Crystal record: Ag21Al2Sn (Immm)

Ag21Al2Sn was built from Ag7Al (Fm-3m) by replacing 33.3% of the Al by Sn in an ordered pattern.

Method
Structure relaxed by PBEsol in the program VASP. Relaxed separately: the machine-learned potential MACE-MPA-0.

Computing times, on virtual CPUs of a shared Intel Xeon server
Method | k-points | One run
PBEsol (VASP) | 8×8×8 | 4.9 min on 16 CPUs
MACE-MPA-0 | n/a | under 1 s on 1 CPU
One run is the wall time to compute the 24-atom cell from scratch, at fixed geometry with those k-points, plus any analysis of its bands, orbitals and charges, which differs between methods.

The density of states is a broadened average over interpolated bands, and can be 20% or more from the value at the Fermi level itself.

Structure
data_Ag21Al2Sn
_symmetry_space_group_name_H-M 'Immm'
_symmetry_Int_Tables_number 71
_cell_length_a 5.757
_cell_length_b 8.092
_cell_length_c 17.243
_cell_angle_alpha 90
_cell_angle_beta 90
_cell_angle_gamma 90
loop_
_atom_site_label
_atom_site_fract_x
_atom_site_fract_y
_atom_site_fract_z
Sn1 0 0.5 0
Al1 0.5 0 0.1671
Ag1 0 0 0
Ag2 0 0 0.334
Ag3 0.5 0 0
Ag4 0 0.5 0.1702
Ag5 0.2534 0.244 0.0853
Ag6 0.25 0.25 0.25
Ag7 0 0 0.5
Ag8 0 0 0.168

Properties
Method | Formation energy (eV/atom) | Volume per atom (Å³) | Bulk modulus (GPa) | Density of states within 0.4 eV of E_F (states/eV per atom)
PBEsol | −0.044 | 16.73 | n/a | 0.26
MACE-MPA-0 | −0.025 | 18.00 | 78 | n/a

It has no band gap in PBEsol, and the states at the Fermi level are mainly Ag d and Ag p.

Stability
At 0 K, MACE-MPA-0 finds no imaginary vibration in a supercell of 48 atoms. Its PBEsol energy of mixing from Ag7Al and Ag7Sn in the Fm-3m structure is −3 meV/atom.